Relaxed structures: Ta5Nb3C8

The amount of Hf in Ta5Nb3C8 was varied, by putting it in place of one Nb atom (site 2 of 2) in cells of 48 and 32 atoms. In each cell the atoms and the lattice relaxed.

Ta5Nb3C8 (R-3m), relaxed in r2SCAN:
{"group": "R-3m", "cell": {"a": 3.16, "c": 61.959}, "sites": [["C", "6c", 0, 0, 0.0625], ["C", "6c", 0, 0, 0.1872], ["C", "6c", 0, 0, 0.3122], ["C", "6c", 0, 0, 0.4371], ["Nb", "3a", 0, 0, 0], ["Nb", "6c", 0, 0, 0.1249], ["Ta", "3b", 0, 0, 0.5], ["Ta", "6c", 0, 0, 0.2499], ["Ta", "6c", 0, 0, 0.3749]]}

Hf substituting for Nb (site 2 of 2) in Ta5Nb3C8 (R-3m), 11.1% Hf, relaxed in r2SCAN:
48
Lattice="-0.0004 5.4795 0.0004 4.7448 2.7394 0.0008 -1.5843 -0.9147 -20.689" pbc="T T T"
Nb -0.003 1.823 -20.679
Nb 3.159 1.826 -20.679
C 1.579 2.74 -19.369
C -0.002 5.477 -19.369
C 3.159 5.477 -19.369
Ta 1.58 0.912 -18.112
Ta -0.002 3.652 -18.113
Ta 3.161 3.652 -18.112
C -0.003 1.826 -16.814
C 1.58 4.565 -16.814
C 3.161 7.303 -16.813
Ta -0.004 -0.001 -15.516
Ta 1.579 2.737 -15.515
Ta 3.16 5.477 -15.508
C -0.003 3.652 -14.259
C 3.16 3.653 -14.259
C 1.58 6.39 -14.259
Nb 0.003 1.822 -12.946
Nb 3.161 1.832 -12.946
Nb 1.577 4.564 -12.946
C 1.58 2.74 -11.625
C -0.001 5.478 -11.625
C 3.161 5.478 -11.644
Ta 1.58 0.913 -10.363
Ta -0.003 3.652 -10.362
Ta 3.162 3.651 -10.362
C 0.003 1.823 -9.092
C 3.162 1.831 -9.092
C 1.575 4.562 -9.092
Hf 3.162 5.478 -7.755
Nb -0.003 0.002 -7.747
Nb 1.581 2.736 -7.746
C 1.578 0.914 -6.42
C 3.162 3.649 -6.419
C 0.003 3.655 -6.419
Ta -0.001 1.826 -5.162
Ta 3.163 1.825 -5.161
Ta 1.585 4.568 -5.163
C 1.581 2.74 -3.867
C -0.001 5.479 -3.867
C 3.162 5.479 -3.848
Ta 1.577 0.915 -2.568
Ta 3.162 3.648 -2.567
Ta 0.003 3.655 -2.569
C -0.001 1.827 -1.307
C 1.581 4.566 -1.306
C 3.163 7.305 -1.306
Nb 3.163 5.48 0.001

Hf substituting for Nb (site 2 of 2) in Ta5Nb3C8 (R-3m), 11.1% Hf, relaxed in PBEsol:
48
Lattice="-0.0001 5.4487 0.0005 4.7185 2.7242 0.001 -1.5762 -0.91 -20.5634" pbc="T T T"
Nb -0.003 1.813 -20.555
Nb 3.141 1.815 -20.554
C 1.569 2.724 -19.257
C -0.002 5.446 -19.257
C 3.142 5.446 -19.257
Ta 1.57 0.907 -18
Ta -0.002 3.631 -18.001
Ta 3.143 3.631 -18
C -0.003 1.815 -16.711
C 1.57 4.539 -16.711
C 3.143 7.262 -16.71
Ta -0.004 -0.001 -15.422
Ta 1.57 2.721 -15.421
Ta 3.142 5.447 -15.416
C -0.003 3.631 -14.165
C 3.143 3.632 -14.164
C 1.571 6.354 -14.164
Nb 0.001 1.813 -12.865
Nb 3.143 1.819 -12.865
Nb 1.569 4.538 -12.865
C 1.571 2.724 -11.56
C -0.002 5.447 -11.56
C 3.144 5.447 -11.576
Ta 1.572 0.907 -10.3
Ta -0.003 3.63 -10.299
Ta 3.144 3.632 -10.299
C 0.006 1.811 -9.033
C 3.144 1.823 -9.033
C 1.564 4.535 -9.032
Nb -0.003 0.001 -7.703
Nb 1.572 2.722 -7.703
Hf 3.144 5.448 -7.708
C 1.566 0.911 -6.387
C 0.006 3.636 -6.387
C 3.145 3.625 -6.386
Ta -0.002 1.816 -5.13
Ta 1.576 4.542 -5.13
Ta 3.145 7.263 -5.129
C 1.572 2.724 -3.843
C -0.001 5.448 -3.843
C 3.145 5.448 -3.826
Ta 1.569 0.909 -2.553
Ta 0.002 3.634 -2.554
Ta 3.145 3.628 -2.553
C -0.001 1.817 -1.293
C 1.573 4.54 -1.292
C 3.146 7.264 -1.292
Nb 3.146 5.449 0.003

Hf substituting for Nb (site 2 of 2) in Ta5Nb3C8 (R-3m), 16.7% Hf, relaxed in r2SCAN:
32
Lattice="1.5834 2.7426 0 -1.5834 2.7426 0 1.5834 -0.9142 41.3771" pbc="T T T"
C 0 3.657 1.285
Ta 0 1.828 2.549
C 1.583 2.743 3.839
Ta 0 3.657 5.129
C 0 1.828 6.391
Nb 1.583 2.743 7.72
C 0 3.657 9.011
Ta 0 1.828 10.272
C 1.583 2.743 11.559
Hf 0 3.657 12.935
C 0 1.828 14.307
Ta 1.583 2.743 15.585
C 0 3.657 16.873
Ta 0 1.828 18.149
C 1.583 2.743 19.422
Nb 1.583 0.914 20.737
C 0 1.828 22.044
Ta 1.583 2.743 23.298
C 1.583 0.914 24.595
Ta 0 1.828 25.898
C 1.583 2.743 27.149
Nb 1.583 0.914 28.45
C 0 1.828 29.774
Ta 1.583 2.743 31.043
C 1.583 0.914 32.306
Nb 0 1.828 33.626
C 1.583 2.743 34.934
Ta 1.583 0.914 36.186
C 0 1.828 37.486
Ta 1.583 2.743 38.786
C 1.583 0.914 40.039
Nb 0 1.828 41.347

Hf substituting for Nb (site 2 of 2) in Ta5Nb3C8 (R-3m), 16.7% Hf, relaxed in PBEsol:
32
Lattice="1.5743 2.7267 0 -1.5743 2.7267 0 1.5743 -0.9089 41.1343" pbc="T T T"
C 0 3.636 1.27
Ta 0 1.818 2.532
C 1.574 2.727 3.814
Ta 0 3.636 5.098
C 0 1.818 6.358
Nb 1.574 2.727 7.668
C 0 3.636 8.951
Ta 0 1.818 10.212
C 1.574 2.727 11.488
Hf 0 3.636 12.858
C 0 1.818 14.223
Ta 1.574 2.727 15.493
C 0 3.636 16.775
Ta 0 1.818 18.047
C 1.574 2.727 19.316
Nb 1.574 0.909 20.617
C 0 1.818 21.911
Ta 1.574 2.727 23.165
C 1.574 0.909 24.453
Ta 0 1.818 25.745
C 1.574 2.727 26.998
Nb 1.574 0.909 28.29
C 0 1.818 29.595
Ta 1.574 2.727 30.86
C 1.574 0.909 32.123
Nb 0 1.818 33.426
C 1.574 2.727 34.721
Ta 1.574 0.909 35.976
C 0 1.818 37.264
Ta 1.574 2.727 38.554
C 1.574 0.909 39.81
Nb 0 1.818 41.103
